Relaxed structures: PbGe2Br6

Sheets with different numbers of layers were taken from layered PbGe2Br6, stacked as in the bulk. Each sheet stands free in vacuum, and its atoms and in-plane lattice relaxed.

PbGe2Br6 (C2/m), relaxed in rVV10:
{"group": "C2/m", "cell": {"a": 17.304, "b": 4.175, "c": 8.083, "beta": 98.65}, "sites": [["Br", "4i", 0.0001, 0.5, 0.2747], ["Br", "4i", 0.1655, 0, 0.588], ["Br", "4i", 0.179, 0, 0.1004], ["Ge", "4i", 0.1694, 0.5, 0.3415], ["Pb", "2a", 0, 0, 0]]}

A sheet of PbGe2Br6 (C2/m), 1 layer, relaxed in r2SCAN+rVV10:
9
Lattice="4.0957 0 0 -2.0479 10.7396 0 0 0 16.4759" pbc="T T F"
Br 0 9.361 6.51
Br 0 2.573 6.609
Br 2.048 5.93 6.658
Pb 0 0 8.238
Ge 2.048 3.656 8.231
Ge 0 7.083 8.245
Br 0 4.81 9.818
Br 2.048 8.167 9.867
Br 2.048 1.379 9.966

A sheet of PbGe2Br6 (C2/m), 1 layer, relaxed in rVV10:
9
Lattice="4.1554 0 0 -2.0777 10.8789 0 0 0 16.4759" pbc="T T F"
Br 0 9.483 6.482
Br 0 2.59 6.571
Br 2.078 6.023 6.62
Pb 0 0 8.238
Ge 2.078 3.694 8.236
Ge 0 7.185 8.24
Br 0 4.856 9.855
Br 2.078 8.289 9.905
Br 2.078 1.395 9.994

A sheet of PbGe2Br6 (C2/m), 2 layers, relaxed in r2SCAN+rVV10:
18
Lattice="4.0998 0 0 -2.0499 10.7506 0 0 0 22.8088" pbc="T T F"
Br 0 9.328 6.442
Br 0 2.632 6.584
Br 2.05 5.932 6.647
Pb 0 0.007 8.146
Ge 2.05 3.686 8.22
Ge 0 7.111 8.221
Br 0 4.839 9.813
Br 2.05 8.223 9.815
Br 2.05 1.325 9.892
Br 2.05 3.62 12.917
Br 0 0.105 12.995
Br 0 7.472 12.993
Ge 2.05 1.259 14.589
Ge 2.05 8.585 14.588
Pb 0 4.937 14.663
Br 0 2.313 16.224
Br 0 9.763 16.162
Br 2.05 6.367 16.366

A sheet of PbGe2Br6 (C2/m), 2 layers, relaxed in rVV10:
18
Lattice="4.1655 0 0 -2.0828 10.9005 0 0 0 22.8088" pbc="T T F"
Br 0 9.478 6.442
Br 0 2.66 6.583
Br 2.083 6.043 6.64
Pb 0 0.01 8.172
Ge 0 7.223 8.244
Ge 2.083 3.731 8.26
Br 2.083 1.361 9.941
Br 0 4.903 9.882
Br 2.083 8.359 9.879
Br 0 0.111 12.927
Br 2.083 3.653 12.868
Br 0 7.555 12.93
Ge 2.083 1.283 14.549
Pb 0 5.003 14.636
Ge 2.083 8.691 14.565
Br 0 2.354 16.226
Br 0 9.871 16.169
Br 2.083 6.437 16.366

A sheet of PbGe2Br6 (C2/m), 3 layers, relaxed in r2SCAN+rVV10:
27
Lattice="4.1065 0 0 -2.0533 10.7629 0 0 0 29.1417" pbc="T T F"
Br 0 9.277 6.438
Br 0 2.579 6.59
Br 2.053 5.873 6.645
Pb 2.053 10.707 8.14
Ge 2.053 3.632 8.222
Ge 0 7.058 8.214
Br 0 4.793 9.812
Br 2.053 8.17 9.804
Br 2.053 1.258 9.882
Br 2.053 3.577 12.855
Br 0 0.104 12.981
Br 0 7.539 12.971
Ge 2.053 1.278 14.561
Pb 0 4.95 14.571
Ge 2.053 8.622 14.581
Br 0 2.362 16.17
Br 0 9.796 16.161
Br 2.053 6.324 16.287
Br 2.053 1.73 19.337
Br 0 5.108 19.33
Br 2.053 8.643 19.259
Ge 0 2.842 20.928
Ge 2.053 6.269 20.919
Pb 0 9.957 21.002
Br 2.053 4.028 22.496
Br 0 7.321 22.551
Br 0 0.624 22.704

A sheet of PbGe2Br6 (C2/m), 3 layers, relaxed in rVV10:
27
Lattice="4.1682 0 0 -2.0841 10.9033 0 0 0 29.1417" pbc="T T F"
Br 0 9.468 6.434
Br 0 2.666 6.587
Br 2.084 6.037 6.645
Pb 0 0.005 8.16
Ge 0 7.225 8.245
Ge 2.084 3.73 8.265
Br 2.084 1.341 9.933
Br 0 4.906 9.887
Br 2.084 8.364 9.876
Br 2.084 3.625 12.831
Br 0 0.127 12.942
Br 0 7.62 12.932
Ge 2.084 1.306 14.558
Pb 0 5.015 14.571
Ge 2.084 8.724 14.584
Br 0 2.41 16.21
Br 0 9.903 16.199
Br 2.084 6.405 16.311
Br 2.084 8.689 19.208
Br 2.084 1.666 19.266
Br 0 5.124 19.255
Ge 0 2.805 20.897
Ge 2.084 6.299 20.877
Pb 0 10.025 20.981
Br 2.084 3.992 22.497
Br 0 7.363 22.555
Br 0 0.562 22.708
